Relaxed structures: Zn6S5Se

In Zn6S5Se, one Zn atom in 18 (site 4 of 6) was replaced by Al or Ga. All runs used one cell of 36 atoms, in which the atoms and the lattice relaxed.

Zn6S5Se (P3m1), relaxed in PBE (GPAW):
{"group": "P3m1", "cell": {"a": 3.878, "c": 19.038}, "sites": [["S", "1a", 0, 0, 0.7941], ["S", "1b", "1/3", "2/3", 0.1229], ["S", "1b", "1/3", "2/3", 0.63], ["S", "1c", "2/3", "1/3", 0.2871], ["S", "1c", "2/3", "1/3", 0.9583], ["Se", "1a", 0, 0, 0.4572], ["Zn", "1a", 0, 0, 0.3272], ["Zn", "1a", 0, 0, 0.6703], ["Zn", "1b", "1/3", "2/3", 0.5065], ["Zn", "1b", "1/3", "2/3", 0.9988], ["Zn", "1c", "2/3", "1/3", 0.1632], ["Zn", "1c", "2/3", "1/3", 0.8344]]}

Al substituting for Zn (site 4 of 6) in Zn6S5Se (P3m1), 1 in 18, relaxed in PBE (GPAW):
{"group": "P31m", "cell": {"a": 6.756, "c": 19.108}, "sites": [["Al", "1a", 0, 0, 0.1633], ["S", "1a", 0, 0, 0.2841], ["S", "1a", 0, 0, 0.9568], ["S", "2b", "1/3", "2/3", 0.2878], ["S", "2b", "1/3", "2/3", 0.959], ["S", "3c", 0, 0.3242, 0.1234], ["S", "3c", 0, 0.3333, 0.6303], ["S", "3c", 0, 0.666, 0.7942], ["Se", "3c", 0, 0.6679, 0.4577], ["Zn", "1a", 0, 0, 0.832], ["Zn", "2b", "1/3", "2/3", 0.1653], ["Zn", "2b", "1/3", "2/3", 0.8336], ["Zn", "3c", 0, 0.3311, 0.9959], ["Zn", "3c", 0, 0.3343, 0.5072], ["Zn", "3c", 0, 0.6628, 0.3288], ["Zn", "3c", 0, 0.6664, 0.6701]]}

Ga substituting for Zn (site 4 of 6) in Zn6S5Se (P3m1), 1 in 18, relaxed in PBE (GPAW):
{"group": "P31m", "cell": {"a": 6.747, "c": 19.12}, "sites": [["Ga", "1a", 0, 0, 0.8386], ["S", "1a", 0, 0, 0.0411], ["S", "1a", 0, 0, 0.7076], ["S", "2b", "1/3", "2/3", 0.0441], ["S", "2b", "1/3", "2/3", 0.712], ["S", "3c", 0, 0.3324, 0.2063], ["S", "3c", 0, 0.6479, 0.88], ["S", "3c", 0, 0.6665, 0.3694], ["Se", "3c", 0, 0.3341, 0.5411], ["Zn", "1a", 0, 0, 0.1652], ["Zn", "2b", "1/3", "2/3", 0.1674], ["Zn", "2b", "1/3", "2/3", 0.8356], ["Zn", "3c", 0, 0.3328, 0.3297], ["Zn", "3c", 0, 0.3356, 0.6705], ["Zn", "3c", 0, 0.6628, 0.0037], ["Zn", "3c", 0, 0.667, 0.4924]]}
